Relaxed structures: Sc6AlSn

In Sc6AlSn, one Sn atom in 4 was replaced by Cd, Sb or Pb. All runs used one cell of 32 atoms, in which the atoms and the lattice relaxed.

Cd substituting for Sn in Sc6AlSn (P4/mmm), 1 in 4, relaxed in r2SCAN:
{"group": "I4/mmm", "cell": {"a": 8.935, "c": 17.866}, "sites": [["Al", "4d", 0, 0.5, 0.25], ["Al", "4e", 0, 0, 0.2502], ["Cd", "2b", 0, 0, 0.5], ["Sc", "8f", 0.25, 0.25, 0.25], ["Sc", "8h", 0.249, 0.249, 0.5], ["Sc", "16n", 0, 0.2498, 0.1289], ["Sc", "16n", 0, 0.251, 0.3713], ["Sn", "2a", 0, 0, 0], ["Sn", "4c", 0, 0.5, 0]]}

Cd substituting for Sn in Sc6AlSn (P4/mmm), 1 in 4, relaxed in PBEsol:
{"group": "I4/mmm", "cell": {"a": 8.816, "c": 17.643}, "sites": [["Al", "4d", 0, 0.5, 0.25], ["Al", "4e", 0, 0, 0.2498], ["Cd", "2a", 0, 0, 0], ["Sc", "8f", 0.25, 0.25, 0.25], ["Sc", "8h", 0.2496, 0.2496, 0], ["Sc", "16n", 0, 0.2501, 0.3719], ["Sc", "16n", 0, 0.2512, 0.1282], ["Sn", "2b", 0, 0, 0.5], ["Sn", "4c", 0, 0.5, 0]]}

Sb substituting for Sn in Sc6AlSn (P4/mmm), 1 in 4, relaxed in r2SCAN:
{"group": "I4/mmm", "cell": {"a": 8.927, "c": 17.888}, "sites": [["Al", "4d", 0, 0.5, 0.25], ["Al", "4e", 0, 0, 0.2501], ["Sb", "2a", 0, 0, 0], ["Sc", "8f", 0.25, 0.25, 0.25], ["Sc", "8h", 0.2497, 0.2497, 0.5], ["Sc", "16n", 0, 0.2495, 0.1287], ["Sc", "16n", 0, 0.2504, 0.3715], ["Sn", "2b", 0, 0, 0.5], ["Sn", "4c", 0, 0.5, 0]]}

Sb substituting for Sn in Sc6AlSn (P4/mmm), 1 in 4, relaxed in PBEsol:
{"group": "I4/mmm", "cell": {"a": 8.808, "c": 17.647}, "sites": [["Al", "4d", 0, 0.5, 0.25], ["Al", "4e", 0, 0, 0.2499], ["Sb", "2b", 0, 0, 0.5], ["Sc", "8f", 0.25, 0.25, 0.25], ["Sc", "8h", 0.2498, 0.2498, 0.5], ["Sc", "16n", 0, 0.2493, 0.3723], ["Sc", "16n", 0, 0.2502, 0.1276], ["Sn", "2a", 0, 0, 0], ["Sn", "4c", 0, 0.5, 0]]}

Pb substituting for Sn in Sc6AlSn (P4/mmm), 1 in 4, relaxed in r2SCAN:
{"group": "I4/mmm", "cell": {"a": 8.951, "c": 17.88}, "sites": [["Al", "4d", 0, 0.5, 0.25], ["Al", "4e", 0, 0, 0.2501], ["Pb", "2b", 0, 0, 0.5], ["Sc", "8f", 0.25, 0.25, 0.25], ["Sc", "8h", 0.2472, 0.2472, 0], ["Sc", "16n", 0, 0.2511, 0.1289], ["Sc", "16n", 0, 0.2517, 0.3705], ["Sn", "2a", 0, 0, 0], ["Sn", "4c", 0, 0.5, 0]]}

Pb substituting for Sn in Sc6AlSn (P4/mmm), 1 in 4, relaxed in PBEsol:
{"group": "I4/mmm", "cell": {"a": 8.828, "c": 17.671}, "sites": [["Al", "4d", 0, 0.5, 0.25], ["Al", "4e", 0, 0, 0.2501], ["Pb", "2b", 0, 0, 0.5], ["Sc", "8f", 0.25, 0.25, 0.25], ["Sc", "8h", 0.2475, 0.2475, 0], ["Sc", "16n", 0, 0.2508, 0.128], ["Sc", "16n", 0, 0.2518, 0.3713], ["Sn", "2a", 0, 0, 0], ["Sn", "4c", 0, 0.5, 0]]}
